Relaxed structures: CoIrGe2

A uniaxial stress strained CoIrGe2 along [001]. Positive strain is tensile. The atoms and the rest of the lattice relaxed, so that the only stress is the imposed one.

CoIrGe2 (P21), -0.8% uniaxial strain along [001], relaxed in r2SCAN (VASP):
{"group": "P2_1", "cell": {"a": 4.78, "b": 4.812, "c": 4.798, "beta": 90.48}, "sites": [["Co", "2a", 0.3821, 0.1302, 0.3679], ["Ge", "2a", 0.1861, 0.587, 0.413], ["Ge", "2a", 0.3482, 0.9115, 0.9117], ["Ir", "2a", 0.1282, 0.3712, 0.8694]]}

CoIrGe2 (P21), -0.8% uniaxial strain along [001], relaxed in PBEsol (GPAW):
{"group": "P2_1", "cell": {"a": 4.745, "b": 4.751, "c": 4.751, "beta": 90.22}, "sites": [["Co", "2a", 0.3842, 0.8862, 0.3665], ["Ge", "2a", 0.0972, 0.5908, 0.6501], ["Ge", "2a", 0.4109, 0.4068, 0.181], ["Ir", "2a", 0.1187, 0.1162, 0.8607]]}

CoIrGe2 (P21), +0.8% uniaxial strain along [001], relaxed in r2SCAN (VASP):
{"group": "P2_1", "cell": {"a": 4.769, "b": 4.77, "c": 4.857, "beta": 90.71}, "sites": [["Co", "2a", 0.3674, 0.8724, 0.3848], ["Ge", "2a", 0.0903, 0.5886, 0.6547], ["Ge", "2a", 0.4085, 0.413, 0.1889], ["Ir", "2a", 0.1307, 0.126, 0.8711]]}

CoIrGe2 (P21), +0.8% uniaxial strain along [001], relaxed in PBEsol (GPAW):
{"group": "P2_1", "cell": {"a": 4.72, "b": 4.718, "c": 4.828, "beta": 90.48}, "sites": [["Co", "2a", 0.3817, 0.8876, 0.3699], ["Ge", "2a", 0.0978, 0.5905, 0.6521], ["Ge", "2a", 0.4073, 0.4073, 0.1841], ["Ir", "2a", 0.1199, 0.1147, 0.8609]]}

CoIrGe2 (P21), +1.6% uniaxial strain along [001], relaxed in r2SCAN (VASP):
{"group": "P2_1", "cell": {"a": 4.756, "b": 4.749, "c": 4.895, "beta": 90.78}, "sites": [["Co", "2a", 0.3671, 0.8737, 0.386], ["Ge", "2a", 0.0913, 0.5887, 0.6559], ["Ge", "2a", 0.4064, 0.4128, 0.1902], ["Ir", "2a", 0.1308, 0.1247, 0.8707]]}

CoIrGe2 (P21), +1.6% uniaxial strain along [001], relaxed in PBEsol (GPAW):
{"group": "P2_1", "cell": {"a": 4.71, "b": 4.701, "c": 4.866, "beta": 90.6}, "sites": [["Co", "2a", 0.3802, 0.8879, 0.3717], ["Ge", "2a", 0.0982, 0.5904, 0.653], ["Ge", "2a", 0.4056, 0.4074, 0.1857], ["Ir", "2a", 0.1208, 0.1143, 0.8612]]}

CoIrGe2 (P21), +1.6% uniaxial strain along [001], other dimensions held, relaxed in r2SCAN (VASP):
{"group": "P2_1", "cell": {"a": 4.784, "b": 4.789, "c": 4.895, "beta": 90.62}, "sites": [["Co", "2a", 0.3639, 0.8689, 0.3896], ["Ge", "2a", 0.0884, 0.5873, 0.6562], ["Ge", "2a", 0.4084, 0.4151, 0.1896], ["Ir", "2a", 0.1333, 0.1288, 0.8741]]}

CoIrGe2 (P21), +1.6% uniaxial strain along [001], other dimensions held, relaxed in PBEsol (GPAW):
{"group": "P2_1", "cell": {"a": 4.736, "b": 4.736, "c": 4.866, "beta": 90.36}, "sites": [["Co", "2a", 0.3768, 0.8835, 0.3755], ["Ge", "2a", 0.0959, 0.5896, 0.6536], ["Ge", "2a", 0.4065, 0.409, 0.1855], ["Ir", "2a", 0.1234, 0.1179, 0.8641]]}
